Relaxed structures: Hf3Zr3MnSn2

One point defect at a time was put into Hf3Zr3MnSn2: Mn-on-Zr antisite; Sn interstitial. The perfect cell has 27 atoms. Its lattice was held, and the atoms relaxed.

Hf3Zr3MnSn2 (P31m), relaxed in r2SCAN:
{"group": "P31m", "cell": {"a": 7.906, "c": 3.517}, "sites": [["Hf", "3c", 0, 0.2384, 0.0001], ["Mn", "1a", 0, 0, 0.5001], ["Sn", "2b", "1/3", "2/3", 0.9999], ["Zr", "3c", 0, 0.6105, 0.5]]}

Hf3Zr3MnSn2 (P31m), relaxed in PBEsol:
{"group": "P31m", "cell": {"a": 7.835, "c": 3.477}, "sites": [["Hf", "3c", 0, 0.2398, 0.0001], ["Mn", "1a", 0, 0, 0.5002], ["Sn", "2b", "1/3", "2/3", 0.9998], ["Zr", "3c", 0, 0.6108, 0.4999]]}

A neutral Mn-on-Zr antisite in Hf3Zr3MnSn2 (P31m), 27-atom cell, spin-polarized, relaxed in r2SCAN:
27
Lattice="7.906 0 3.5173 -3.953 6.8468 3.5173 -3.953 -6.8468 3.5173" pbc="T T T"
Mn -0.009 0.015 1.75
Zr -1.58 -2.72 1.76
Zr 3.145 0.008 1.76
Mn -1.4 2.425 1.752
Hf -2.964 -5.187 3.55
Sn 0.043 -4.54 3.525
Sn 3.91 -2.307 3.525
Hf 0.953 -1.65 3.48
Hf -1.93 -0.015 3.464
Hf 5.974 -0.026 3.55
Hf 0.978 1.664 3.464
Hf -3.017 5.226 3.524
Sn -3.973 -2.313 3.633
Sn 3.99 2.284 3.633
Mn -0.012 0.022 5.239
Zr -4.807 0.122 5.242
Zr -1.538 2.665 5.222
Zr 2.297 4.224 5.242
Zr 2.398 -4.154 5.329
Zr -1.452 -2.655 5.309
Zr 3.026 -0.07 5.309
Sn -4.009 -2.284 6.908
Sn 3.982 2.329 6.908
Hf 0.939 -1.626 7.076
Hf -1.911 0.017 7.057
Hf 0.941 1.664 7.057
Mn -0.021 0.036 8.839

A neutral Mn-on-Zr antisite in Hf3Zr3MnSn2 (P31m), 27-atom cell, spin-polarized, relaxed in PBEsol:
27
Lattice="7.8345 0 3.4769 -3.9173 6.7849 3.4769 -3.9173 -6.7849 3.4769" pbc="T T T"
Zr -1.533 -2.672 1.73
Mn -0.004 0.006 1.739
Zr 3.081 -0.008 1.73
Mn -1.365 2.365 1.741
Hf -3.001 5.198 3.44
Hf -2.952 -5.153 3.505
Sn 0.04 -4.502 3.497
Sn 3.879 -2.286 3.497
Hf 0.937 -1.624 3.47
Hf -1.893 0.004 3.457
Hf 5.938 -0.02 3.505
Hf 0.943 1.641 3.457
Sn -3.932 -2.309 3.606
Sn 3.966 2.251 3.606
Mn 0.002 -0.003 5.196
Zr -4.763 0.14 5.169
Zr -1.531 2.651 5.156
Zr 2.261 4.195 5.169
Zr 2.392 -4.144 5.285
Zr -1.424 -2.619 5.263
Zr 2.98 -0.076 5.263
Sn -3.998 -2.276 6.798
Sn 3.97 2.324 6.798
Hf -1.889 0.012 6.941
Hf 0.934 1.642 6.941
Hf 0.929 -1.609 7.024
Mn -0.05 0.086 8.709

A neutral Sn interstitial in Hf3Zr3MnSn2 (P31m), 27-atom cell, relaxed in r2SCAN:
28
Lattice="7.906 0 3.5173 -3.953 6.8468 3.5173 -3.953 -6.8468 3.5173" pbc="T T T"
Mn -0.128 0.285 1.612
Zr -1.672 -2.767 1.706
Zr 3.288 0.096 1.706
Zr -1.455 2.584 1.766
Hf 0.986 -1.643 2.712
Hf -2.802 -5.157 3.534
Hf -1.834 -0.088 3.484
Hf 5.922 -0.12 3.534
Hf 1.049 1.576 3.484
Sn -3.855 2.307 3.544
Sn -0.015 4.524 3.544
Hf -3.026 5.305 3.499
Sn -3.957 -2.281 3.565
Sn 1.141 -1.912 5.237
Zr 2.549 -4.351 5.326
Zr -1.593 -2.742 5.301
Zr -4.643 0.02 5.327
Zr 3.227 0.04 5.301
Mn -0.106 0.247 5.261
Zr -1.415 2.515 5.256
Zr 2.36 4.063 5.327
Sn -3.836 2.348 6.979
Sn -0.06 4.528 6.979
Sn 0.057 -4.528 7.082
Hf -1.804 -0.119 7.058
Hf 1.061 1.535 7.058
Hf 0.993 -1.655 7.769
Mn -0.1 0.237 8.949

A neutral Sn interstitial in Hf3Zr3MnSn2 (P31m), 27-atom cell, relaxed in PBEsol:
28
Lattice="7.8345 0 3.4769 -3.9173 6.7849 3.4769 -3.9173 -6.7849 3.4769" pbc="T T T"
Mn -0.13 0.289 1.574
Zr -1.658 -2.737 1.692
Zr 3.255 0.099 1.692
Zr -1.441 2.56 1.745
Hf 0.962 -1.603 2.674
Hf -2.764 -5.075 3.493
Sn -3.934 -2.247 3.517
Hf -1.836 -0.071 3.451
Hf 5.832 -0.112 3.493
Hf 1.035 1.586 3.451
Sn -3.824 2.296 3.503
Sn -0.021 4.491 3.503
Hf -2.992 5.247 3.467
Zr -1.586 -2.697 5.233
Sn 1.177 -1.974 5.176
Zr 3.184 0.057 5.233
Mn -0.07 0.184 5.195
Zr -1.392 2.475 5.196
Zr 2.56 -4.371 5.277
Zr -4.613 0.03 5.265
Zr 2.335 4.042 5.265
Sn -3.786 2.338 6.906
Sn -0.077 4.48 6.906
Sn 0.051 -4.47 6.994
Hf -1.798 -0.112 6.964
Hf 1.051 1.533 6.964
Hf 0.982 -1.636 7.686
Mn -0.079 0.201 8.871
